Co4AgNiAl2 (Cmmm)

Co4AgNiAl2 was built from Co4PtNiAl2 (Cmmm; itself made from Co2NiAl by substitution) by replacing Pt by Ag.

PBEsol: plane-wave DFT (VASP), gave the structure
MACE-MPA-0: machine-learned potential, relaxed for itself

Computing times, on virtual CPUs of a shared Intel Xeon server
Method | k-points | One run
PBEsol (VASP) | 9×9×7 | not given
MACE-MPA-0 | n/a | under 1 s on 1 CPU
PBEsol+DMFT (w2dynamics) | 10×10×8 | 11 min on 8 CPUs
One run is the wall time to compute the 8-atom cell from scratch, at fixed geometry with those k-points, plus any analysis of its bands, orbitals and charges, which differs between methods. DMFT's k-points and times are for primitive cells, which can have fewer atoms, and one run covers its bands and all the iterations of its loop.

The density of states is a broadened average over interpolated bands, and can be 20% or more from the value at the Fermi level itself. Bulk Co4AgNiAl2 was computed with parallel spins. At its relaxed geometry under PBEsol, the lower of two antiparallel starts ends within 15 meV per magnetic atom, so the true order is left open.

Formation energy (eV/atom): PBEsol gives −0.078, MACE-MPA-0 gives −0.074
Spin moment per atom (μB): PBEsol gives 0.60
Volume per atom (Å³): PBEsol gives 11.82, MACE-MPA-0 gives 12.41
Bulk modulus (GPa): MACE-MPA-0 gives 151
Density of states at E_F (states/eV per atom): PBEsol gives 1.17

It has no band gap in PBEsol, and the states at the Fermi level are mainly Co d. The force field EAM disagrees on the volume per atom, giving 13.37 Å³. r2SCAN-L in the program VASP has no result, as it failed a test of convergence. Dynamical mean-field theory (PBEsol+DMFT in w2dynamics; U = 7.3 eV and J = 0.88 eV on Co d; U = 8.5 eV and J = 0.93 eV on Ni d) describes the paramagnet at 600 K. Such results depend on U and J. The paramagnet is a Fermi liquid. It has a mass enhancement of 2.1 and no large unscreened d moment.

At 0 K, MACE-MPA-0 finds it unstable, with imaginary vibration at the zone centre (down to 34i cm⁻¹).

data_Co4AgNiAl2
_symmetry_space_group_name_H-M 'Cmmm'
_symmetry_Int_Tables_number 65
_cell_length_a 5.16
_cell_length_b 7.039
_cell_length_c 5.207
_cell_angle_alpha 90
_cell_angle_beta 90
_cell_angle_gamma 90
loop_
_atom_site_label
_atom_site_fract_x
_atom_site_fract_y
_atom_site_fract_z
Al1 0 0 0
Al2 0 0.5 0.5
Co1 0.25 0.25 0.2293
Ni1 0 0.5 0
Ag1 0 0 0.5